Computed properties of Hf3SeS4Te (P1)

Hf3SeS4Te was built from Hf3Se5Te (R3; itself made from HfSe2 by substitution) by replacing 80% of the Se by S in an ordered pattern.

How was it computed?
The geometry is from HSE06+D3 (VASP, 450 eV cutoff). Values from r2SCAN+D3(BJ) (our DFT code) follow a separate relaxation.

Computing times, on virtual CPUs of a shared AMD EPYC server
Method | k-points | One run
HSE06+D3 (VASP) | 2×2×2 | not given
r2SCAN+D3(BJ) (our DFT code) | 5×5×5 | 3.3 min on 1 CPU
r2SCAN+rVV10 (VASP) | 5×5×5 | not given
r2SCANh (VASP) | 3×3×3 | not given
One run is the wall time to compute the 9-atom cell from scratch, at fixed geometry with those k-points, plus any analysis of its bands, orbitals and charges, which differs between methods. Semilocal runs correct the energies, forces and stresses of HSE06+D3 (VASP) for a coarse k-mesh, and a single run's time leaves them out.

Spin-orbit coupling is left out of the properties listed below, though the crystal holds Te. The formation energy's elemental references include the S8 molecule. HSE06+D3 (VASP): In tests on layered crystals, this functional mostly had a layer's own lattice within 1%, but put the layers 2 to 3% too far apart. The HSE06+D3 k-mesh is coarse, which can put its gap about 0.1 eV off.

Where are the atoms?
{"space_group": "P1 (No. 1)", "abc_angstrom": [6.38, 6.381, 7.279], "angles": [64.98, 65.85, 60.06], "sites": [["S", "1a", 0.401, 0.7342, 0.7769], ["S", "1a", 0.9327, 0.9288, 0.2143], ["S", "1a", 0.0738, 0.4077, 0.777], ["S", "1a", 0.602, 0.5979, 0.2144], ["Se", "1a", 0.736, 0.09, 0.7473], ["Te", "1a", 0.2493, 0.2355, 0.288], ["Hf", "1a", 0.9973, 0.6732, 0.9939], ["Hf", "1a", 0.6764, 0.3389, 0.9934], ["Hf", "1a", 0.3315, 0.9939, 0.9949]]}

What is known of its stability?
At 0 K, HSE06+D3 finds no imaginary vibration at the zone centre.

What does the calculation predict?
Property | HSE06+D3 | r2SCAN+D3(BJ)
Band gap (eV) | 1.28 | 0.91
Formation energy (eV/atom) | n/a | −1.673
Volume per atom (Å³) | 25.02 | 24.84

In HSE06+D3 the gap is indirect; the valence edge is mainly S p and Te p; the conduction edge is mainly Hf d. LDA in the program GPAW disagrees on the band gap, giving 0.48 eV. Local-orbital rev-vdW-DF2 in the program CP2K disagrees on the band gap, giving 0.58 eV.